Relaxed structures from a DFT study of interstitial Cr in SiO2 (P3221)

They can include metastable forms and reference structures, such as a clean host or a free molecule. Learned potentials proposed many of the starting structures, and made any amorphous part.

A periodic cell (CrO108Si54, charge -1, atomic moments summing to 3.9 μB), relaxed in r2SCAN:
163
Lattice="7.3794 -4.2605 -10.8317 0 8.521 -10.8317 7.3794 4.2605 10.8317" pbc="T T T"
O 8.807 5.455 -17.365
O 5.714 3.67 -16.875
Si 6.23 2.289 -16.24
O 7.692 2.51 -15.594
O 10.245 6.647 -15.523
O 7.695 6.088 -15.075
Si 8.697 2.062 -14.414
Si 6.234 6.282 -14.434
Si 11.263 6.226 -14.338
O 5.707 4.876 -13.83
O 8.218 0.692 -13.723
O 10.75 4.813 -13.715
O 8.731 3.204 -13.273
O 6.273 7.346 -13.218
O 11.337 7.327 -13.22
Si 7.237 0.012 -12.636
Si 4.785 4.284 -12.648
Si 9.718 4.29 -12.599
O 6.271 1.149 -11.963
O 3.847 5.407 -11.979
O 8.808 5.479 -12.002
O 8.123 -0.644 -11.466
O 5.757 3.694 -11.488
O 13.038 7.755 -11.521
O 3.21 7.895 -11.454
O 10.537 3.614 -11.38
O 8.099 7.936 -11.411
Si 8.615 -2.028 -10.777
Si 11.101 2.23 -10.789
Si 6.253 2.316 -10.841
Si 3.756 6.526 -10.812
Si 13.567 6.468 -10.811
Si 8.701 6.568 -10.814
O 5.215 6.766 -10.167
O 7.678 2.471 -10.136
O 10.14 6.811 -10.138
Cr 4.946 -0.362 -10.002
O 5.161 1.848 -9.703
O 7.688 6.008 -9.674
O 7.698 -2.506 -9.563
O 10.12 1.688 -9.623
O 2.766 6.015 -9.643
O 12.597 5.981 -9.601
Si 8.671 1.944 -8.964
Si 3.708 2.121 -9.005
Si 1.3 6.264 -9.006
Si 6.239 6.265 -9.022
Si 11.141 6.275 -8.984
Si 6.205 -2.103 -8.893
O 5.718 4.881 -8.366
O 10.57 4.888 -8.38
O 8.178 9.123 -8.369
O 3.238 9.157 -8.4
O 13.052 9.164 -8.409
O 8.129 0.579 -8.314
O 1.373 7.403 -7.857
O 8.732 3.096 -7.833
O 3.794 3.202 -7.841
O 6.309 7.373 -7.85
O 11.215 7.366 -7.797
O 6.623 -1.449 -7.388
Si 4.787 4.295 -7.185
Si 9.653 4.266 -7.211
Si 7.235 8.525 -7.205
Si 2.306 8.561 -7.221
Si 12.169 8.553 -7.231
Si 7.358 -0.079 -7.04
O 11.206 1.183 -6.625
O 8.714 5.415 -6.575
O 13.676 5.421 -6.563
O 6.304 9.687 -6.598
O 6.333 1.052 -6.48
O 3.864 5.429 -6.529
O 11.209 9.663 -6.541
O 3.257 -0.605 -6.073
O 5.703 3.59 -6.067
O 3.267 7.932 -6.079
O 0.743 3.607 -6.025
O 10.586 3.667 -6.04
O 8.149 7.907 -6.02
O 8.443 -0.475 -5.895
Si 3.766 -1.988 -5.399
Si 1.255 2.214 -5.395
Si 6.222 2.224 -5.376
Si 11.128 2.272 -5.431
Si 8.673 6.516 -5.394
Si 3.781 6.577 -5.395
Si 8.789 -1.963 -5.346
O 2.718 2.461 -4.757
O 12.592 2.533 -4.822
O 5.252 6.795 -4.771
O 5.198 -1.714 -4.72
O 7.667 2.518 -4.738
O 10.129 6.742 -4.743
O 10.125 1.749 -4.284
O 5.186 1.764 -4.223
O 7.681 5.987 -4.231
O 12.609 6.038 -4.241
O 2.782 6.095 -4.22
O 5.317 10.201 -4.217
O 10.123 10.306 -4.239
Si 3.724 1.982 -3.584
Si 8.683 1.958 -3.605
Si 13.545 2.005 -3.616
Si 6.216 6.236 -3.604
Si 11.155 6.258 -3.592
Si 8.652 10.543 -3.624
O 8.078 0.595 -3
O 12.925 0.691 -2.967
O 5.643 4.855 -2.999
O 8.077 9.161 -3.013
O 3.197 0.605 -2.937
O 10.643 4.877 -2.933
O 13.683 3.225 -2.566
O 8.733 3.106 -2.461
O 3.791 3.106 -2.424
O 6.299 7.311 -2.411
O 11.23 7.375 -2.42
O 8.713 11.622 -2.426
Si 2.252 -0.007 -1.772
Si 7.201 0 -1.787
Si 9.685 4.22 -1.812
Si 4.733 4.254 -1.802
Si 7.206 8.503 -1.821
Si 12.058 0.156 -1.657
O 10.474 0.853 -1.46
O 6.257 1.159 -1.177
O 3.809 5.404 -1.151
O 1.314 1.121 -1.127
O 8.782 5.359 -1.121
O 6.25 9.534 -1.073
O 10.607 3.511 -0.67
O 8.227 7.895 -0.726
O 5.701 3.662 -0.647
O 12.486 1.527 -0.543
Si 10.939 1.911 -0.312
Si 6.215 2.27 -0.006
Si 8.675 6.533 -0.02
O 2.75 2.495 0.596
O 7.683 2.476 0.629
O 10.116 6.831 0.641
O 5.184 6.733 0.671
O 7.668 10.949 0.65
O 10.14 1.641 1.088
O 7.666 6.065 1.148
O 5.213 1.784 1.161
Si 3.738 2.02 1.776
Si 8.716 1.951 1.763
Si 6.213 6.265 1.821
O 10.616 4.965 2.445
O 5.744 4.869 2.478
O 8.197 9.139 2.506
O 8.829 3.106 2.893
O 3.806 3.153 2.929
O 6.281 7.399 2.967
Si 4.75 4.267 3.609
Si 9.695 4.26 3.599
Si 7.221 8.525 3.638
O 8.73 5.379 4.242
O 5.635 3.623 4.796
Si 6.226 2.261 5.424
O 7.705 2.553 6.008
O 7.628 5.951 6.579

A periodic cell (CrO108Si54, charge +1, atomic moments summing to 4 μB), relaxed in r2SCAN:
163
Lattice="7.3794 -4.2605 -10.8317 0 8.521 -10.8317 7.3794 4.2605 10.8317" pbc="T T T"
Cr 7.644 4.255 -20.89
O 8.706 5.373 -17.459
O 5.739 3.668 -16.971
Si 6.242 2.289 -16.301
O 7.701 2.568 -15.672
O 7.699 6.009 -15.095
Si 8.669 2.044 -14.488
Si 6.235 6.249 -14.461
Si 11.15 6.232 -14.458
O 8.087 0.654 -13.917
O 5.708 4.856 -13.845
O 10.617 4.861 -13.802
O 8.723 3.12 -13.283
O 6.285 7.353 -13.281
O 11.213 7.365 -13.297
Si 7.214 0.071 -12.698
Si 4.775 4.266 -12.665
Si 9.67 4.257 -12.638
O 3.841 5.438 -12.063
O 6.271 1.189 -12.029
O 8.733 5.406 -12.006
O 8.253 -0.447 -11.557
O 10.603 3.642 -11.47
O 5.691 3.68 -11.466
O 8.14 7.904 -11.468
O 13.084 7.758 -11.437
O 3.189 7.908 -11.434
Si 8.757 -1.796 -10.882
Si 3.77 6.511 -10.862
Si 6.213 2.288 -10.838
Si 11.138 2.259 -10.837
Si 8.657 6.515 -10.835
O 7.673 2.505 -10.191
O 10.121 6.738 -10.193
O 5.21 6.765 -10.198
O 7.636 -2.247 -9.737
O 5.216 1.762 -9.679
O 10.136 1.758 -9.671
O 2.775 5.928 -9.717
O 12.536 5.853 -9.679
O 7.664 6.012 -9.664
Si 6.154 -2.074 -9.013
Si 3.754 1.991 -9.035
Si 8.68 2.004 -9.03
Si 1.356 6.078 -9.001
Si 11.105 6.23 -9.023
Si 6.205 6.258 -9.025
O 8.162 0.615 -8.386
O 5.671 4.88 -8.383
O 3.172 9.141 -8.448
O 8.143 9.127 -8.399
O 13.112 9.253 -8.428
O 10.601 4.878 -8.328
O 3.82 3.1 -7.861
O 1.378 7.302 -7.925
O 6.261 7.381 -7.864
O 11.274 7.421 -7.948
O 6.244 -1.046 -7.807
O 8.742 3.099 -7.844
Si 2.284 8.494 -7.26
Si 12.168 8.572 -7.267
Si 7.244 0.056 -7.181
Si 9.671 4.234 -7.179
Si 4.738 4.258 -7.221
Si 7.207 8.522 -7.227
O 6.309 1.201 -6.562
O 11.231 1.155 -6.588
O 3.774 5.395 -6.597
O 8.741 5.393 -6.568
O 13.707 5.419 -6.627
O 6.29 9.685 -6.588
O 11.218 9.682 -6.592
O 3.24 -0.605 -6.065
O 8.18 -0.623 -6.057
O 3.234 7.897 -6.106
O 8.139 7.902 -6.061
O 0.726 3.608 -5.97
O 10.609 3.626 -6.01
O 5.671 3.678 -6.034
Si 3.773 -1.979 -5.417
Si 8.69 -2.028 -5.443
Si 1.295 2.22 -5.385
Si 11.15 2.237 -5.39
Si 6.228 2.31 -5.393
Si 3.759 6.523 -5.44
Si 8.678 6.525 -5.422
O 5.246 -1.755 -4.801
O 10.165 -1.825 -4.823
O 2.772 2.461 -4.789
O 7.7 2.526 -4.782
O 5.236 6.731 -4.83
O 10.139 6.794 -4.793
O 12.601 2.447 -4.713
O 7.693 5.981 -4.264
O 2.766 6.063 -4.254
O 12.607 6.053 -4.312
O 10.139 1.703 -4.247
O 5.246 1.781 -4.222
O 5.245 10.264 -4.238
O 10.163 10.335 -4.223
Si 6.219 6.201 -3.66
Si 3.772 1.993 -3.612
Si 8.679 1.981 -3.619
Si 13.626 1.967 -3.559
Si 11.152 6.272 -3.644
Si 8.693 10.547 -3.594
O 3.254 0.61 -2.958
O 8.138 0.607 -2.975
O 5.668 4.832 -3.013
O 10.615 4.885 -3.018
O 8.181 9.15 -2.965
O 13.147 0.585 -2.874
O 8.75 3.113 -2.472
O 6.308 7.312 -2.496
O 11.228 7.364 -2.455
O 3.786 3.108 -2.441
O 13.699 3.102 -2.404
O 8.716 11.679 -2.418
Si 9.676 4.272 -1.853
Si 7.236 8.452 -1.862
Si 12.162 -0.058 -1.774
Si 2.307 0.031 -1.795
Si 7.206 -0.009 -1.809
Si 4.744 4.253 -1.819
O 6.263 1.134 -1.172
O 3.827 5.411 -1.179
O 8.742 5.406 -1.191
O 6.211 9.537 -1.24
O 11.273 1.094 -1.093
O 1.416 1.241 -1.132
O 5.68 3.637 -0.655
O 10.606 3.632 -0.699
O 8.148 7.889 -0.654
Si 6.209 2.257 -0.012
Si 11.11 2.278 -0.007
Si 8.677 6.504 -0.01
Si 6.128 10.556 -0.027
O 7.666 2.5 0.631
O 5.217 6.748 0.644
O 10.136 6.754 0.628
O 2.789 2.622 0.678
O 12.543 2.635 0.651
O 7.623 10.743 0.66
O 5.21 1.751 1.159
O 10.121 1.768 1.157
O 7.676 6.006 1.157
Si 3.771 2.013 1.822
Si 8.659 1.995 1.801
Si 6.217 6.229 1.805
O 5.701 4.837 2.437
O 10.598 4.87 2.43
O 8.244 8.983 2.508
O 3.849 3.078 3.029
O 8.734 3.104 2.974
O 6.276 7.335 2.989
Si 4.781 4.251 3.631
Si 9.669 4.256 3.603
Si 7.219 8.455 3.654
O 8.722 5.391 4.254
O 5.707 3.661 4.816
Si 6.236 2.265 5.426
O 7.698 2.505 6.062
O 7.707 5.972 6.638

A periodic cell (CrO108Si54, charge +3, atomic moments summing to 2.7 μB), relaxed in r2SCAN:
163
Lattice="7.3794 -4.2605 -10.8317 0 8.521 -10.8317 7.3794 4.2605 10.8317" pbc="T T T"
Cr 7.402 4.276 -20.76
O 8.835 5.588 -17.452
O 5.806 3.699 -16.964
Si 6.236 2.314 -16.233
O 7.71 2.556 -15.643
O 7.704 6.013 -15.094
Si 8.682 2.027 -14.461
Si 6.239 6.257 -14.452
Si 11.21 6.255 -14.346
O 8.093 0.642 -13.883
O 5.694 4.867 -13.841
O 10.652 4.875 -13.741
O 8.763 3.11 -13.271
O 6.286 7.375 -13.286
O 11.399 7.3 -13.086
Si 7.222 -0.023 -12.718
Si 4.804 4.21 -12.66
Si 9.672 4.261 -12.603
O 3.887 5.343 -11.962
O 8.718 5.418 -12.008
O 6.373 1.033 -11.881
O 8.284 -0.786 -11.729
O 5.775 3.577 -11.54
O 3.379 7.848 -11.467
O 10.577 3.671 -11.398
O 8.09 7.89 -11.411
O 13.313 7.937 -11.325
Si 6.269 2.236 -10.803
Si 11.141 2.281 -10.802
Si 3.897 6.46 -10.82
Si 8.657 6.508 -10.816
O 10.145 6.762 -10.22
O 7.714 2.5 -10.144
O 5.313 6.687 -10.136
O 12.551 5.866 -9.801
O 7.63 -2.333 -9.658
O 5.235 1.765 -9.658
O 2.816 6.039 -9.662
O 10.163 1.729 -9.633
O 7.752 5.969 -9.591
Si 11.124 6.207 -9.079
Si 3.763 2.009 -9.049
Si 8.71 1.992 -8.982
Si 1.401 6.262 -9.013
Si 6.156 -2.024 -8.907
Si 6.297 6.203 -8.939
O 13.311 9.132 -8.531
O 8.142 0.604 -8.35
O 10.633 4.869 -8.366
O 1.256 7.825 -8.368
O 3.383 9.225 -8.382
O 8.094 9.177 -8.442
O 5.761 4.823 -8.301
O 0.907 5.079 -8.121
O 11.386 7.396 -8.01
O 3.83 3.082 -7.847
O 8.783 3.088 -7.799
O 6.308 7.359 -7.812
O 6.325 -1.117 -7.646
Si 12.254 8.525 -7.299
Si 2.321 8.694 -7.31
Si 4.76 4.215 -7.183
Si 9.692 4.268 -7.188
Si 7.222 8.555 -7.23
Si 7.278 0.095 -7.081
O 11.398 9.766 -6.767
O 11.181 1.182 -6.583
O 3.782 5.376 -6.636
O 8.758 5.448 -6.626
O 13.621 5.443 -6.557
O 6.284 9.696 -6.572
O 6.28 1.203 -6.502
O 2.985 7.755 -6.221
O 3.278 -0.59 -6.118
O 8.221 7.974 -6.098
O 0.713 3.645 -5.97
O 10.637 3.691 -6.01
O 8.233 -0.499 -5.931
O 5.603 3.647 -5.929
Si 3.833 -1.968 -5.508
Si 3.696 6.491 -5.482
Si 8.672 6.563 -5.459
Si 1.306 2.263 -5.388
Si 11.12 2.279 -5.398
Si 8.744 -1.909 -5.335
Si 6.154 2.272 -5.291
O 5.144 6.849 -4.868
O 5.26 -1.748 -4.805
O 12.605 2.427 -4.778
O 10.121 6.772 -4.785
O 2.752 2.545 -4.745
O 7.614 2.503 -4.662
O 10.181 -1.699 -4.631
O 7.613 6.043 -4.36
O 10.18 10.251 -4.391
O 2.752 6.01 -4.269
O 10.126 1.783 -4.231
O 12.603 6.123 -4.244
O 5.256 10.291 -4.22
O 5.146 1.704 -4.149
Si 6.154 6.277 -3.729
Si 8.744 10.457 -3.686
Si 8.674 1.989 -3.561
Si 13.615 1.975 -3.619
Si 11.119 6.272 -3.622
Si 3.697 2.06 -3.534
O 5.598 4.905 -3.095
O 8.235 9.047 -3.088
O 10.638 4.858 -3.01
O 8.227 0.578 -2.92
O 13.182 0.589 -2.89
O 2.989 0.793 -2.799
O 13.62 3.105 -2.462
O 6.281 7.342 -2.516
O 8.755 3.107 -2.397
O 3.784 3.169 -2.376
O 11.182 7.366 -2.435
O 8.833 11.484 -2.402
Si 7.278 8.453 -1.939
Si 7.222 -0.006 -1.793
Si 4.764 4.333 -1.837
Si 9.692 4.283 -1.831
Si 2.319 -0.143 -1.712
Si 12.253 0.023 -1.723
O 6.324 9.667 -1.378
O 6.311 1.194 -1.211
O 3.833 5.461 -1.167
O 8.788 5.469 -1.221
O 11.383 1.148 -1.009
O 1.254 0.728 -0.656
O 5.77 3.731 -0.721
O 10.632 3.678 -0.656
O 8.14 7.948 -0.668
Si 6.301 2.35 -0.083
Si 6.156 10.573 -0.115
Si 1.401 2.29 -0.009
Si 8.713 6.56 -0.037
Si 11.124 2.341 0.058
O 2.814 2.512 0.643
O 7.756 2.576 0.568
O 5.234 6.783 0.639
O 10.164 6.828 0.616
O 7.63 10.883 0.638
O 12.554 2.682 0.775
O 5.312 1.864 1.108
O 7.715 6.05 1.124
O 10.15 1.788 1.204
Si 8.66 2.041 1.796
Si 3.898 2.09 1.797
Si 6.271 6.315 1.784
O 10.573 4.877 2.372
O 5.78 4.977 2.527
O 3.893 3.208 2.938
O 6.372 7.522 2.857
O 8.715 3.132 2.987
Si 4.806 4.34 3.642
Si 9.674 4.287 3.581
Si 7.224 8.573 3.698
O 8.77 5.438 4.256
O 5.69 3.68 4.825
Si 6.237 2.288 5.431
O 7.701 2.532 6.074
O 7.71 5.995 6.624

A periodic cell (CrO48Si24, charge +2, atomic moments summing to 3.5 μB), relaxed in r2SCAN:
73
Lattice="-4.9196 -8.521 0 -9.8392 0 0 0 0 -10.8317" pbc="T T T"
Si -13.467 -6.347 -10.712
Si -1.189 -1.998 -10.686
O -7.013 -5.917 -10.321
O -4.617 -1.782 -10.259
O -9.527 -1.798 -10.158
O -12.037 -6.124 -10.038
O -9.524 -6.518 -9.757
O -7.071 -2.633 -9.78
O -4.678 -6.9 -9.629
O -2.191 -2.38 -9.491
Si -6.145 -6.527 -9.077
Si -8.474 -2.315 -9.044
Si -3.713 -2.212 -8.98
Si -10.926 -6.527 -8.946
O -6.873 -7.859 -8.54
O -9 -3.683 -8.373
O -4.265 -3.592 -8.365
O -11.249 -7.967 -8.279
O -6.058 -5.459 -7.873
O -8.305 -1.169 -7.93
O -10.877 -5.422 -7.774
O -3.775 -1.074 -7.825
Si -7.705 -8.44 -7.288
Si -5.15 -4.298 -7.222
Si -9.97 -4.223 -7.2
Si -7.405 -0.046 -7.216
O -13.276 -7.376 -6.685
O -10.929 -3.034 -6.682
O -8.529 -7.256 -6.559
O -6.143 -3.242 -6.499
O -1.78 -0.517 -6.173
O -4.162 -4.905 -6.093
O -9.073 -4.758 -5.946
O -6.678 -0.72 -5.919
Si -1.236 -1.895 -5.565
Si -13.407 -6.281 -5.516
Si -8.569 -6.179 -5.372
Si -6.19 -2.136 -5.338
O -9.618 -1.567 -4.918
O -11.981 -6.015 -4.813
O -7.114 -5.931 -4.636
O -4.784 -2.002 -4.593
O -4.582 -6.856 -4.37
O -2.173 -2.428 -4.366
O -9.522 -6.665 -4.156
O -7.289 -2.664 -4.171
Si -5.979 -6.598 -3.665
Si -8.756 -2.058 -3.692
Si -11.037 -6.522 -3.615
Si -3.569 -2.3 -3.586
O -11.539 -7.915 -2.993
O -9.358 -3.449 -2.993
O -6.516 -7.893 -2.911
O -3.808 -3.702 -2.808
Cr -7.579 -4.318 -2.716
O -5.844 -5.351 -2.54
O -3.516 -1.123 -2.491
O -8.59 -1.025 -2.499
O -11.071 -5.413 -2.416
Si -12.481 -8.493 -1.818
Si -10.202 -4.245 -1.788
Si -2.574 -0.032 -1.791
Si -4.843 -4.277 -1.736
O -5.947 -3.166 -1.277
O -8.443 -7.416 -1.158
O -13.373 -7.343 -1.146
O -8.853 -4.882 -1.037
O -11.046 -3.254 -0.902
O -6.651 -0.701 -0.713
O -1.648 -0.678 -0.648
O -4.146 -4.928 -0.473
Si -8.473 -6.221 -0.086
Si -6.068 -2.048 -0.062

A periodic cell (CrO108Si54, charge +2, atomic moments summing to 3.5 μB), relaxed in r2SCAN:
163
Lattice="7.3794 -4.2605 -10.8317 0 8.521 -10.8317 7.3794 4.2605 10.8317" pbc="T T T"
O 8.679 5.385 -17.323
O 5.656 3.677 -16.849
Si 6.182 2.307 -16.191
O 7.595 2.646 -15.366
O 10 6.689 -15.427
O 7.509 5.906 -15.002
Si 8.757 1.904 -14.452
Si 6.039 6.453 -14.498
Si 11.164 6.266 -14.388
O 8.212 0.576 -13.779
O 5.468 5.034 -13.811
O 10.77 4.837 -13.715
Cr 7.199 4.106 -13.544
O 8.889 3.092 -13.264
O 6.186 7.485 -13.305
O 11.225 7.368 -13.218
Si 7.248 -0.072 -12.634
Si 4.588 4.262 -12.607
Si 9.873 4.247 -12.544
O 6.312 1.106 -12.039
O 8.742 5.319 -12.047
O 5.917 3.618 -11.82
O 3.752 5.306 -11.783
O 8.128 7.837 -11.551
O 3.255 7.871 -11.49
O 8.167 -0.635 -11.445
O 13.096 7.952 -11.431
O 10.657 3.644 -11.314
Si 6.273 2.241 -10.902
Si 8.684 6.497 -10.865
Si 13.618 6.554 -10.82
Si 3.746 6.553 -10.727
O 10.153 6.706 -10.255
O 7.709 2.443 -10.215
O 5.248 6.758 -10.194
O 5.175 1.944 -9.791
O 7.689 5.981 -9.713
O 12.613 6.025 -9.665
O 7.699 -2.486 -9.609
O 10.147 1.7 -9.606
O 2.776 6.122 -9.525
Si 3.73 2.078 -9.071
Si 6.222 -2.251 -9.007
Si 8.682 1.97 -8.984
Si 1.276 6.291 -8.959
Si 6.252 6.257 -9.024
Si 11.145 6.251 -9.044
O 5.737 4.86 -8.409
O 10.611 4.882 -8.387
O 13.076 9.145 -8.367
O 3.173 9.164 -8.352
O 8.171 9.177 -8.383
O 8.153 0.615 -8.289
O 8.723 3.14 -7.878
O 3.819 3.154 -7.875
O 6.326 7.382 -7.875
O 11.195 7.382 -7.884
O 6.262 -1.135 -7.834
O 1.299 7.389 -7.769
Si 7.176 0 -7.154
Si 4.778 4.28 -7.24
Si 9.662 4.279 -7.222
Si 2.26 8.541 -7.18
Si 12.112 8.532 -7.23
Si 7.229 8.556 -7.227
O 3.867 5.475 -6.655
O 11.175 1.167 -6.58
O 8.717 5.431 -6.602
O 6.274 9.695 -6.599
O 11.165 9.68 -6.602
O 6.247 1.162 -6.542
O 13.729 5.446 -6.483
O 3.146 -0.572 -6.119
O 0.805 3.712 -5.973
O 5.665 3.667 -6.042
O 10.593 3.671 -6.047
O 3.216 7.945 -6.017
O 8.147 7.941 -6.047
O 8.022 -0.663 -5.924
Si 3.663 -1.946 -5.49
Si 3.799 6.551 -5.465
Si 1.319 2.281 -5.423
Si 6.204 2.296 -5.387
Si 11.123 2.284 -5.411
Si 8.653 6.541 -5.429
Si 8.591 -2.04 -5.325
O 5.141 -1.625 -4.882
O 2.773 2.495 -4.765
O 7.677 2.542 -4.778
O 12.593 2.497 -4.78
O 5.224 6.777 -4.771
O 10.13 6.758 -4.805
O 2.768 5.972 -4.339
O 5.186 10.306 -4.291
O 10.134 10.325 -4.255
O 5.234 1.797 -4.192
O 10.128 1.784 -4.238
O 7.678 6.039 -4.24
O 12.581 6.094 -4.165
Si 3.758 2.016 -3.579
Si 8.666 2.03 -3.607
Si 13.608 1.954 -3.647
Si 11.069 6.247 -3.608
Si 6.218 6.273 -3.596
Si 8.661 10.533 -3.609
O 8.122 0.638 -2.984
O 13.082 0.584 -2.985
O 10.576 4.87 -2.962
O 8.165 9.14 -2.969
O 3.235 0.628 -2.947
O 5.683 4.896 -2.949
O 13.709 3.07 -2.476
O 3.793 3.146 -2.42
O 8.717 3.115 -2.412
O 6.255 7.41 -2.448
O 11.086 7.381 -2.43
O 8.735 11.64 -2.436
Si 2.297 -0.004 -1.792
Si 12.163 0.019 -1.78
Si 7.191 0.058 -1.808
Si 4.748 4.279 -1.782
Si 9.65 4.263 -1.774
Si 7.199 8.55 -1.809
O 11.227 1.177 -1.168
O 6.289 9.727 -1.186
O 1.374 1.126 -1.112
O 6.258 1.168 -1.133
O 8.728 5.421 -1.139
O 3.825 5.451 -1.147
O 5.653 3.664 -0.596
O 10.621 3.669 -0.629
O 8.098 7.926 -0.628
Si 1.319 2.248 0.045
Si 6.199 2.286 0.035
Si 11.156 2.286 0.007
Si 8.646 6.556 0.008
Si 3.798 6.477 0.1
O 7.689 2.505 0.603
O 12.62 2.52 0.646
O 10.113 6.86 0.609
O 2.78 2.515 0.666
O 5.248 6.751 0.717
O 7.696 11.034 0.669
O 5.226 1.764 1.219
O 10.153 1.779 1.171
O 7.707 6.042 1.22
Si 3.76 2.012 1.849
Si 8.683 2.032 1.783
Si 6.257 6.263 1.882
O 10.636 4.924 2.372
O 5.709 4.875 2.483
O 8.143 9.153 2.483
O 8.707 3.199 2.899
O 3.819 3.118 3.022
O 6.309 7.378 3.058
Si 9.651 4.341 3.521
Si 4.75 4.283 3.637
Si 7.244 8.536 3.672
O 8.76 5.523 4.156
O 5.688 3.69 4.81
Si 6.212 2.289 5.399
O 7.669 2.503 6.05
O 7.683 5.972 6.53

A periodic cell (CrO48Si24, atomic moments summing to 3.4 μB), relaxed in r2SCAN:
73
Lattice="-4.9196 -8.521 0 -9.8392 0 0 0 0 -10.8317" pbc="T T T"
Si -8.61 -6.256 -10.799
Si -10.954 -1.965 -10.772
Si -6.192 -2.119 -10.747
O -7.159 -5.99 -10.147
O -12.029 -5.677 -10.124
O -4.73 -1.863 -10.127
O -9.572 -1.67 -9.94
O -4.648 -6.572 -9.757
O -9.663 -6.685 -9.651
O -2.214 -2.52 -9.744
O -7.154 -2.774 -9.629
Cr -8.453 -0.014 -9.616
Si -11.104 -6.396 -8.975
Si -6.111 -6.429 -9.018
Si -3.632 -2.287 -9.019
Si -8.485 -2.343 -8.734
O -11.866 -7.752 -8.539
O -9.273 -3.782 -8.522
O -6.509 -7.865 -8.392
O -4.043 -3.67 -8.303
O -6.018 -5.33 -7.854
O -3.509 -1.096 -7.939
O -10.99 -5.479 -7.665
Si -7.503 -8.49 -7.256
Si -7.682 -0.399 -7.34
Si -10.023 -4.275 -7.179
Si -4.937 -4.356 -7.138
O -8.315 -1.978 -7.116
O -8.422 -7.312 -6.655
O -10.933 -3.118 -6.518
O -6.29 -0.638 -6.467
O -13.464 -7.846 -6.423
O -5.71 -3.241 -6.301
O -3.987 -5.229 -6.185
O -1.703 -0.607 -6.07
O -9.009 -4.836 -6.045
Si -8.469 -6.232 -5.452
Si -5.947 -1.87 -5.49
Si -13.416 -6.589 -5.42
Si -1.181 -1.973 -5.387
O -11.956 -6.356 -4.77
O -6.988 -6.041 -4.836
O -9.635 -1.655 -4.651
O -4.576 -1.467 -4.717
O -7.06 -2.17 -4.351
O -2.21 -2.487 -4.25
O -4.589 -6.85 -4.175
O -9.42 -6.74 -4.243
Si -6.066 -6.554 -3.613
Si -10.876 -6.514 -3.596
Si -3.645 -2.17 -3.605
Si -8.485 -2.08 -3.625
O -4.319 -3.557 -3.123
O -6.671 -7.89 -2.942
O -8.863 -3.494 -2.931
O -11.234 -7.81 -2.685
O -10.869 -5.199 -2.642
O -6.03 -5.419 -2.453
O -8.411 -0.928 -2.478
O -3.49 -1.22 -2.304
Si -9.887 -4.163 -1.875
Si -5.171 -4.176 -1.909
Si -12.354 -8.43 -1.722
Si -2.599 -0.008 -1.726
O -6.122 -3.07 -1.222
O -10.754 -3.013 -1.145
O -8.504 -7.453 -1.048
O -13.247 -7.241 -1.049
O -4.142 -4.682 -0.757
O -9.054 -4.921 -0.731
O -1.576 -0.552 -0.585
O -6.781 -0.679 -0.439
Si -3.584 -5.98 -0.03

A periodic cell (CrO48Si24, atomic moments summing to 3.4 μB), relaxed in r2SCAN:
73
Lattice="-4.9196 -8.521 0 -9.8392 0 0 0 0 -10.8317" pbc="T T T"
Si -13.232 -6.205 -10.771
Si -11.019 -2.092 -10.829
O -6.938 -6.275 -10.364
O -11.768 -5.94 -10.177
O -9.575 -1.784 -10.181
O -4.638 -1.763 -10.193
O -9.371 -6.835 -9.676
O -7.113 -2.599 -9.712
O -4.406 -6.664 -9.573
O -2.189 -2.504 -9.637
Si -5.93 -6.579 -9.116
Si -8.516 -2.165 -9.025
Si -3.638 -2.195 -9.002
Si -10.837 -6.157 -8.8
Cr -8.47 -5.355 -8.486
O -6.423 -7.902 -8.332
O -4.237 -3.517 -8.31
O -11.276 -7.62 -8.172
O -6.152 -5.309 -8.08
O -9.048 -3.431 -8.146
O -8.3 -0.901 -8.077
O -3.528 -1.004 -7.908
O -11.63 -5.079 -7.714
Si -5.223 -4.215 -7.259
Si -12.345 -8.359 -7.24
Si -7.495 -8.422 -7.223
Si -10.302 -4.234 -7.239
O -8.361 -7.128 -6.723
O -13.419 -7.348 -6.589
O -6.237 -3.14 -6.607
O -10.994 -2.884 -6.639
O -4.391 -4.912 -6.076
O -9.373 -4.838 -5.98
O -6.633 -0.599 -6.048
O -1.819 -0.489 -5.929
Si -8.692 -6.193 -5.412
Si -3.756 -6.25 -5.432
Si -6.194 -2.014 -5.43
Si -1.237 -1.903 -5.385
O -4.693 -1.908 -4.846
O -12.185 -5.968 -4.699
O -9.631 -1.668 -4.715
O -7.298 -5.934 -4.632
O -9.727 -6.918 -4.414
O -4.802 -6.817 -4.341
O -2.215 -2.548 -4.269
O -7.175 -2.451 -4.228
Si -11.117 -6.587 -3.653
Si -3.7 -2.4 -3.671
Si -6.209 -6.576 -3.605
Si -8.634 -2.23 -3.578
O -6.716 -8.011 -3.061
O -4.199 -3.801 -3.05
O -11.639 -7.973 -3.022
O -9.141 -3.642 -2.991
O -10.893 -5.518 -2.464
O -3.656 -1.304 -2.484
O -5.996 -5.568 -2.354
O -8.576 -1.161 -2.362
Si -2.682 -0.169 -1.894
Si -9.974 -4.366 -1.815
Si -5.044 -4.385 -1.796
Si -7.563 -0.047 -1.778
O -8.546 -7.55 -1.264
O -5.967 -3.229 -1.151
O -13.283 -7.38 -1.052
O -10.915 -3.296 -1.064
O -8.927 -5.012 -0.758
O -4.021 -4.891 -0.651
O -1.715 -0.767 -0.747
O -6.589 -0.718 -0.688
Si -8.469 -6.429 -0.128
Si -6.072 -2.082 -0.021
